Relaxed structures: Cs3KRb2S6

In Cs3KRb2S6, every S atom was replaced by O, Se or Te. Each began in the structure of Cs3KRb2S6, and the atoms and the lattice relaxed within its symmetry.

Cs3KRb2S6 (Imm2), relaxed in PBEsol (GPAW):
{"group": "Imm2", "cell": {"a": 7.111, "b": 14.93, "c": 8.641}, "sites": [["Cs", "2a", 0, 0, 0.0116], ["Cs", "4d", 0, 0.3315, 0.0052], ["K", "2a", 0, 0, 0.5585], ["Rb", "4d", 0, 0.3334, 0.5467], ["S", "4c", 0.149, 0.5, 0.7731], ["S", "8e", 0.1488, 0.1636, 0.7659]]}

Cs3KRb2Se6 (Imm2), held on the lattice of Cs3KRb2S6, relaxed in PBEsol (GPAW):
{"group": "Imm2", "cell": {"a": 7.112, "b": 14.929, "c": 8.641}, "sites": [["Cs", "2a", 0, 0, 0.0109], ["Cs", "4d", 0, 0.3289, 0.0021], ["K", "2a", 0, 0, 0.5518], ["Rb", "4d", 0, 0.3337, 0.5477], ["Se", "4c", 0.1672, 0.5, 0.7782], ["Se", "8e", 0.1667, 0.1619, 0.7663]]}
